Relaxed structures: YFeNi4Se8

Hydrostatic pressure was applied to YFeNi4Se8. The atoms and the lattice relaxed at each pressure.

YFeNi4Se8 (F-43m), at 1.5 GPa, spin-polarized, relaxed in PBE (GPAW):
{"group": "F-43m", "cell": {"a": 10.44}, "sites": [["Fe", "4d", 0.25, 0.25, 0.75], ["Ni", "16e", 0.1235, 0.1235, 0.1235], ["Se", "16e", 0.1149, 0.1149, 0.8851], ["Se", "16e", 0.1448, 0.1448, 0.3552], ["Y", "4b", 0, 0, 0.5]]}

YFeNi4Se8 (F-43m), at 3 GPa, spin-polarized, relaxed in PBE (GPAW):
{"group": "F-43m", "cell": {"a": 10.373}, "sites": [["Fe", "4d", 0.25, 0.25, 0.75], ["Ni", "16e", 0.1234, 0.1234, 0.1234], ["Se", "16e", 0.1151, 0.1151, 0.8849], ["Se", "16e", 0.1448, 0.1448, 0.3552], ["Y", "4b", 0, 0, 0.5]]}

YFeNi4Se8 (F-43m), at 4.5 GPa, spin-polarized, relaxed in PBE (GPAW):
{"group": "F-43m", "cell": {"a": 10.308}, "sites": [["Fe", "4d", 0.25, 0.25, 0.75], ["Ni", "16e", 0.1233, 0.1233, 0.1233], ["Se", "16e", 0.1152, 0.1152, 0.8848], ["Se", "16e", 0.1447, 0.1447, 0.3553], ["Y", "4b", 0, 0, 0.5]]}

YFeNi4Se8 (F-43m), at 6 GPa, spin-polarized, relaxed in PBE (GPAW):
{"group": "F-43m", "cell": {"a": 10.245}, "sites": [["Fe", "4d", 0.25, 0.25, 0.75], ["Ni", "16e", 0.1232, 0.1232, 0.1232], ["Se", "16e", 0.1154, 0.1154, 0.8846], ["Se", "16e", 0.1447, 0.1447, 0.3553], ["Y", "4b", 0, 0, 0.5]]}
